Crystal record: GaAl2BSb4 (Amm2)

This crystal was modelled from GaAl2BP4 (Amm2; itself made from AlP by substitution) by replacing P by Sb.

The geometry is from r2SCAN (our DFT code, 500 eV cutoff) under symmetry constraints. Single-point runs followed with the hybrid HSE06 (VASP). Values from PBEsol (VASP) follow a separate relaxation.

Computing times, on virtual CPUs of a shared AMD EPYC server
Method | k-points | One run
r2SCAN (our DFT code) | 7×5×5 | 75 s on 1 CPU
PBEsol (VASP) | 7×5×5 | not given
LAK (VASP) | 7×5×5 | not given
B1WC (VASP) | 4×3×3 | not given
HSE06 (VASP) | 4×3×3 | not given
One run is the wall time to compute the 8-atom cell from scratch, at fixed geometry with those k-points, plus any analysis of its bands, orbitals and charges, which differs between methods.

Spin-orbit coupling is left out of the properties listed below, though the crystal holds Sb. For the thermal conductivity, force constants were fitted to randomly displaced supercells, with k-meshes of their own, for the phonons' Boltzmann equation with three-phonon, four-phonon and isotope scattering. The crystal is perfect, ordered and at its 0 K volume, and conduction and scattering by electrons are left out. With r2SCAN or PBEsol, half of about 90 measured crystals came within a fifth and nine in ten within a factor of 2, not counting the softest and most anharmonic, for which no value is given. Where a gap was too narrow for Born charges, long-range dipole forces are left out, which in tests changed a value by up to about 10%. A random alloy can conduct several times less than an ordered one, and tens of times less if its masses differ widely. A learned potential lacks long-range dipole forces, and is typically 10 to 25% from DFT.

Orthorhombic, Amm2 (No. 38), with a = 4.189 Å, b = 8.405 Å, c = 11.986 Å
B 2b (1/2, 0, 0.9985)
Al 4d (0, 0.250, 0.2505)
Sb 4e (1/2, 0.270, 0.3850), 2a (0, 0, 0.6243), 2a (0, 0, 0.1081)
Ga 2b (1/2, 0, 0.4981)

At 0 K, r2SCAN finds no imaginary vibration at the zone centre.

Method | Band gap (eV) | Formation energy (eV/atom) | Volume per atom (Å³) | Mean lattice thermal conductivity at 300 K (W/(m K))
r2SCAN | 0.02 | 0.019 | 26.38 | 25.7
HSE06 | 0.34 | n/a | n/a | n/a
PBEsol | 0.00 | 0.134 | 26.12 | 20.0

The r2SCAN gap is so narrow that the bands may be crossed or inverted.